Relaxed structures: Ag2Al2SSe3

A uniaxial stress strained Ag2Al2SSe3 along [100]. Positive strain is tensile. Indices refer to the conventional cell of the ordered crystal (C2). The atoms and the rest of the lattice relaxed, so that the only stress is the imposed one.

Ag2Al2SSe3 (C2), relaxed in LDA (VASP):
{"group": "C2", "cell": {"a": 12.213, "b": 5.809, "c": 5.725, "beta": 117.7}, "sites": [["Ag", "4c", 0.1153, 0.9932, 0.833], ["Al", "4c", 0.1237, 0.4862, 0.3766], ["S", "2b", 0, 0.2861, 0.5], ["Se", "2a", 0, 0.7166, 0], ["Se", "4c", 0.244, 0.2279, 0.2666]]}

Ag2Al2SSe3 (C2), relaxed in r2SCAN+rVV10 (our DFT code):
{"group": "C2", "cell": {"a": 12.128, "b": 5.986, "c": 5.827, "beta": 118.52}, "sites": [["Ag", "4c", 0.1117, 0.0122, 0.4083], ["Al", "4c", 0.1247, 0.5111, 0.8732], ["S", "2b", 0, 0.6984, 0.5], ["Se", "2a", 0, 0.2872, 0], ["Se", "4c", 0.2396, 0.7753, 0.2101]]}

Ag2Al2SSe3 (C2), relaxed in OFR2 (VASP):
{"group": "C2", "cell": {"a": 12.206, "b": 5.926, "c": 5.814, "beta": 118.29}, "sites": [["Ag", "4c", 0.1148, 0.9911, 0.8283], ["Al", "4c", 0.1237, 0.4875, 0.3761], ["S", "2b", 0, 0.2937, 0.5], ["Se", "2a", 0, 0.7127, 0], ["Se", "4c", 0.2424, 0.2268, 0.2707]]}

Ag2Al2SSe3 (C2), +1.2% uniaxial strain along [100], relaxed in r2SCAN (our DFT code):
{"group": "C2", "cell": {"a": 12.364, "b": 5.948, "c": 5.865, "beta": 118.26}, "sites": [["Ag", "4c", 0.1156, 0.0071, 0.3944], ["Al", "4c", 0.1233, 0.5145, 0.869], ["S", "2b", 0, 0.7057, 0.5], ["Se", "2a", 0, 0.2945, 0], ["Se", "4c", 0.2446, 0.7697, 0.2114]]}

Ag2Al2SSe3 (C2), +1.2% uniaxial strain along [100], relaxed in PBEsol (our DFT code):
{"group": "C2", "cell": {"a": 12.38, "b": 5.844, "c": 5.776, "beta": 117.61}, "sites": [["Ag", "4c", 0.1151, 0.009, 0.4001], ["Al", "4c", 0.1237, 0.5135, 0.8702], ["S", "2b", 0, 0.7102, 0.5], ["Se", "2a", 0, 0.2842, 0], ["Se", "4c", 0.2432, 0.7717, 0.2184]]}

Ag2Al2SSe3 (C2), +1.2% uniaxial strain along [100], relaxed in LDA (VASP):
{"group": "C2", "cell": {"a": 12.342, "b": 5.769, "c": 5.716, "beta": 117.49}, "sites": [["Ag", "4c", 0.116, 0.0069, 0.3946], ["Al", "4c", 0.1234, 0.5149, 0.8691], ["S", "2b", 0, 0.7154, 0.5], ["Se", "2a", 0, 0.2841, 0], ["Se", "4c", 0.245, 0.7698, 0.2219]]}

Ag2Al2SSe3 (C2), +1.2% uniaxial strain along [100], relaxed in r2SCAN+rVV10 (our DFT code):
{"group": "C2", "cell": {"a": 12.209, "b": 5.945, "c": 5.814, "beta": 117.87}, "sites": [["Ag", "4c", 0.1123, 0.0131, 0.4081], ["Al", "4c", 0.1244, 0.5114, 0.8721], ["S", "2b", 0, 0.6985, 0.5], ["Se", "2a", 0, 0.2867, 0], ["Se", "4c", 0.2399, 0.7743, 0.2102]]}

Ag2Al2SSe3 (C2), +1.2% uniaxial strain along [100], relaxed in OFR2 (VASP):
{"group": "C2", "cell": {"a": 12.305, "b": 5.887, "c": 5.804, "beta": 117.89}, "sites": [["Ag", "4c", 0.1154, 0.01, 0.4009], ["Al", "4c", 0.1234, 0.5129, 0.8699], ["S", "2b", 0, 0.7063, 0.5], ["Se", "2a", 0, 0.2868, 0], ["Se", "4c", 0.2425, 0.772, 0.2139]]}

Ag2Al2SSe3 (C2), +2.4% uniaxial strain along [100], relaxed in r2SCAN (our DFT code):
{"group": "C2", "cell": {"a": 12.427, "b": 5.911, "c": 5.852, "beta": 117.58}, "sites": [["Ag", "4c", 0.1158, 0.0089, 0.396], ["Al", "4c", 0.1232, 0.5144, 0.8683], ["S", "2b", 0, 0.7046, 0.5], ["Se", "2a", 0, 0.2931, 0], ["Se", "4c", 0.2441, 0.7692, 0.2109]]}

Ag2Al2SSe3 (C2), +2.4% uniaxial strain along [100], relaxed in PBEsol (our DFT code):
{"group": "C2", "cell": {"a": 12.452, "b": 5.804, "c": 5.767, "beta": 116.96}, "sites": [["Ag", "4c", 0.1155, 0.0099, 0.3992], ["Al", "4c", 0.1234, 0.5141, 0.869], ["S", "2b", 0, 0.7104, 0.5], ["Se", "2a", 0, 0.2838, 0], ["Se", "4c", 0.2435, 0.7703, 0.2185]]}

Ag2Al2SSe3 (C2), +2.4% uniaxial strain along [100], relaxed in LDA (VASP):
{"group": "C2", "cell": {"a": 12.402, "b": 5.731, "c": 5.706, "beta": 116.8}, "sites": [["Ag", "4c", 0.1162, 0.0087, 0.3956], ["Al", "4c", 0.1233, 0.5151, 0.8683], ["S", "2b", 0, 0.7145, 0.5], ["Se", "2a", 0, 0.2828, 0], ["Se", "4c", 0.2446, 0.769, 0.2216]]}

Ag2Al2SSe3 (C2), +2.4% uniaxial strain along [100], relaxed in r2SCAN+rVV10 (our DFT code):
{"group": "C2", "cell": {"a": 12.287, "b": 5.906, "c": 5.802, "beta": 117.23}, "sites": [["Ag", "4c", 0.1129, 0.0141, 0.4077], ["Al", "4c", 0.1242, 0.5118, 0.8709], ["S", "2b", 0, 0.6985, 0.5], ["Se", "2a", 0, 0.2862, 0], ["Se", "4c", 0.2401, 0.7731, 0.2103]]}

Ag2Al2SSe3 (C2), +2.4% uniaxial strain along [100], relaxed in OFR2 (VASP):
{"group": "C2", "cell": {"a": 12.372, "b": 5.849, "c": 5.793, "beta": 117.23}, "sites": [["Ag", "4c", 0.1156, 0.0113, 0.4012], ["Al", "4c", 0.1233, 0.5132, 0.869], ["S", "2b", 0, 0.7059, 0.5], ["Se", "2a", 0, 0.2861, 0], ["Se", "4c", 0.2424, 0.7709, 0.2139]]}

Ag2Al2SSe3 (C2), +3.6% uniaxial strain along [100], relaxed in r2SCAN (our DFT code):
{"group": "C2", "cell": {"a": 12.49, "b": 5.873, "c": 5.842, "beta": 116.91}, "sites": [["Ag", "4c", 0.116, 0.0106, 0.3971], ["Al", "4c", 0.1231, 0.5146, 0.8675], ["S", "2b", 0, 0.7037, 0.5], ["Se", "2a", 0, 0.2919, 0], ["Se", "4c", 0.2438, 0.7684, 0.2106]]}

Ag2Al2SSe3 (C2), +3.6% uniaxial strain along [100], relaxed in PBEsol (our DFT code):
{"group": "C2", "cell": {"a": 12.52, "b": 5.765, "c": 5.76, "beta": 116.32}, "sites": [["Ag", "4c", 0.116, 0.0111, 0.3989], ["Al", "4c", 0.1232, 0.5146, 0.8679], ["S", "2b", 0, 0.7104, 0.5], ["Se", "2a", 0, 0.2833, 0], ["Se", "4c", 0.2436, 0.769, 0.2184]]}

Ag2Al2SSe3 (C2), +3.6% uniaxial strain along [100], relaxed in LDA (VASP):
{"group": "C2", "cell": {"a": 12.468, "b": 5.692, "c": 5.701, "beta": 116.15}, "sites": [["Ag", "4c", 0.1166, 0.0099, 0.3951], ["Al", "4c", 0.1231, 0.5156, 0.8671], ["S", "2b", 0, 0.7145, 0.5], ["Se", "2a", 0, 0.2823, 0], ["Se", "4c", 0.2447, 0.7675, 0.2215]]}

Ag2Al2SSe3 (C2), +3.6% uniaxial strain along [100], relaxed in r2SCAN+rVV10 (our DFT code):
{"group": "C2", "cell": {"a": 12.362, "b": 5.865, "c": 5.794, "beta": 116.61}, "sites": [["Ag", "4c", 0.1135, 0.0151, 0.4071], ["Al", "4c", 0.1239, 0.5123, 0.8698], ["S", "2b", 0, 0.6986, 0.5], ["Se", "2a", 0, 0.2856, 0], ["Se", "4c", 0.2404, 0.7719, 0.2104]]}

Ag2Al2SSe3 (C2), +3.6% uniaxial strain along [100], relaxed in OFR2 (VASP):
{"group": "C2", "cell": {"a": 12.435, "b": 5.811, "c": 5.783, "beta": 116.55}, "sites": [["Ag", "4c", 0.1157, 0.013, 0.402], ["Al", "4c", 0.1233, 0.5134, 0.8682], ["S", "2b", 0, 0.705, 0.5], ["Se", "2a", 0, 0.285, 0], ["Se", "4c", 0.2422, 0.77, 0.2138]]}

Ag2Al2SSe3 (C2), +3.6% uniaxial strain along [100], other dimensions held, relaxed in r2SCAN (our DFT code):
{"group": "C2", "cell": {"a": 12.434, "b": 5.986, "c": 5.927, "beta": 117.18}, "sites": [["Ag", "4c", 0.1167, 0.0104, 0.394], ["Al", "4c", 0.1228, 0.5154, 0.8661], ["S", "2b", 0, 0.7038, 0.5], ["Se", "2a", 0, 0.295, 0], ["Se", "4c", 0.2444, 0.7662, 0.2089]]}

Ag2Al2SSe3 (C2), +3.6% uniaxial strain along [100], other dimensions held, relaxed in PBEsol (our DFT code):
{"group": "C2", "cell": {"a": 12.438, "b": 5.884, "c": 5.831, "beta": 116.44}, "sites": [["Ag", "4c", 0.1162, 0.0112, 0.3951], ["Al", "4c", 0.1231, 0.5156, 0.8663], ["S", "2b", 0, 0.711, 0.5], ["Se", "2a", 0, 0.286, 0], ["Se", "4c", 0.2443, 0.7661, 0.2174]]}

Ag2Al2SSe3 (C2), +3.6% uniaxial strain along [100], other dimensions held, relaxed in LDA (VASP):
{"group": "C2", "cell": {"a": 12.392, "b": 5.812, "c": 5.768, "beta": 116.27}, "sites": [["Ag", "4c", 0.1167, 0.0101, 0.3922], ["Al", "4c", 0.123, 0.5165, 0.8658], ["S", "2b", 0, 0.7151, 0.5], ["Se", "2a", 0, 0.2845, 0], ["Se", "4c", 0.2452, 0.765, 0.2208]]}

Ag2Al2SSe3 (C2), +3.6% uniaxial strain along [100], other dimensions held, relaxed in r2SCAN+rVV10 (our DFT code):
{"group": "C2", "cell": {"a": 12.261, "b": 5.985, "c": 5.874, "beta": 116.72}, "sites": [["Ag", "4c", 0.1137, 0.0155, 0.4034], ["Al", "4c", 0.1237, 0.5134, 0.8679], ["S", "2b", 0, 0.6989, 0.5], ["Se", "2a", 0, 0.2888, 0], ["Se", "4c", 0.2409, 0.7687, 0.2088]]}

Ag2Al2SSe3 (C2), +3.6% uniaxial strain along [100], other dimensions held, relaxed in OFR2 (VASP):
{"group": "C2", "cell": {"a": 12.37, "b": 5.925, "c": 5.862, "beta": 116.77}, "sites": [["Ag", "4c", 0.1162, 0.0126, 0.3977], ["Al", "4c", 0.123, 0.5146, 0.8668], ["S", "2b", 0, 0.706, 0.5], ["Se", "2a", 0, 0.2882, 0], ["Se", "4c", 0.2432, 0.7672, 0.2126]]}
